Relaxed structures: NdTlMo2O8

In NdTlMo2O8, one Mo atom in 4 was replaced by V, Cr or Nb. All runs used one cell of 24 atoms, in which the atoms and the lattice relaxed.

NdTlMo2O8 (P4/nnc), spin-polarized, relaxed in PBEsol (our DFT code):
{"group": "P4/nnc", "origin": 2, "cell": {"a": 6.25, "c": 9.5}, "sites": [["Mo", "4d", 0.25, 0.75, 0], ["Nd", "2b", 0.25, 0.25, 0.75], ["O", "16k", 0.0547, 0.6344, 0.3883], ["Tl", "2a", 0.25, 0.25, 0.25]]}

NdTlMo2O8 (P4/nnc), spin-polarized, relaxed in r2SCAN (our DFT code):
{"group": "P4/nnc", "origin": 2, "cell": {"a": 6.289, "c": 9.529}, "sites": [["Mo", "4d", 0.25, 0.75, 0], ["Nd", "2b", 0.25, 0.25, 0.75], ["O", "16k", 0.0563, 0.6347, 0.3887], ["Tl", "2a", 0.25, 0.25, 0.25]]}

V substituting for Mo in NdTlMo2O8 (P4/nnc), 1 in 4, spin-polarized, relaxed in PBEsol (our DFT code):
{"group": "P-4", "cell": {"a": 6.18, "c": 9.354}, "sites": [["Mo", "1a", 0, 0, 0], ["Mo", "1b", 0, 0, 0.5], ["Mo", "1c", 0.5, 0.5, 0], ["Nd", "2g", 0, 0.5, 0.7419], ["O", "4h", 0.1152, 0.1976, 0.8859], ["O", "4h", 0.1211, 0.8077, 0.6145], ["O", "4h", 0.2972, 0.4013, 0.6079], ["O", "4h", 0.3003, 0.6149, 0.8875], ["Tl", "2g", 0, 0.5, 0.2647], ["V", "1d", 0.5, 0.5, 0.5]]}

V substituting for Mo in NdTlMo2O8 (P4/nnc), 1 in 4, spin-polarized, relaxed in r2SCAN (VASP):
{"group": "P-4", "cell": {"a": 6.204, "c": 9.46}, "sites": [["Mo", "1a", 0, 0, 0], ["Mo", "1b", 0, 0, 0.5], ["Mo", "1c", 0.5, 0.5, 0], ["Nd", "2g", 0, 0.5, 0.7437], ["O", "4h", 0.1192, 0.1941, 0.8865], ["O", "4h", 0.1223, 0.8087, 0.6132], ["O", "4h", 0.3037, 0.6178, 0.8878], ["O", "4h", 0.3048, 0.3929, 0.6091], ["Tl", "2g", 0, 0.5, 0.2618], ["V", "1d", 0.5, 0.5, 0.5]]}
